Crystal record: LiScNb2O6 (P4/mmm)

LiScNb2O6 was built from KScNb2O6 (P4/mmm; itself made from SrTiO3 by substitution) by replacing K by Li.

How was it computed?
VASP relaxed the cell in PBE, with PBE PAW potentials (Li_sv, O, Sc_sv, Nb_sv), a 520 eV cutoff, Gaussian smearing of 0.1 eV. A copy was also relaxed with the machine-learned potential MACE-MPA-0.

Computing times, on virtual CPUs of a shared server
Method | k-points | One run
PBE (VASP) | 7×7×4 | 2.5 min on 1 CPU
MS2 (VASP) | 7×7×4 | 6 min on 1 CPU
MACE-MPA-0 | n/a | under 1 s on 1 CPU
One run is the wall time to compute the 10-atom cell from scratch, at fixed geometry with those k-points, plus any analysis of its bands, orbitals and charges, which differs between methods.

A machine-learned potential finds that this structure, once disturbed, distorts and gains at least 263 meV per atom. The density of states is a broadened average over interpolated bands, and can be 20% or more from the value at the Fermi level itself. The k-mesh alone can make changes of about 3% in the density of states, so its trend here is hardly resolved.

Where are the atoms?
The crystal is tetragonal, P4/mmm (No. 123), with a = 3.978 Å, c = 7.919 Å. Its sites are O 4i (0, 1/2, 0.269), 1c (1/2, 1/2, 0), 1d (1/2, 1/2, 1/2); Li 1a (0, 0, 0); Sc 1b (0, 0, 1/2); Nb 2h (1/2, 1/2, 0.251).

What does the calculation predict?
Method | Formation energy (eV/atom) | Volume per atom (Å³) | Density of states at E_F (states/eV per atom)
PBE | −2.417 | 12.53 | 0.56
MACE-MPA-0 | −2.456 | 12.68 | n/a

It has no band gap in PBE, and the states at the Fermi level are mainly Sc d and Nb d.

What is known of its stability?
At 0 K, MACE-MPA-0 finds it unstable, with imaginary vibration at the zone centre (down to 290i cm⁻¹).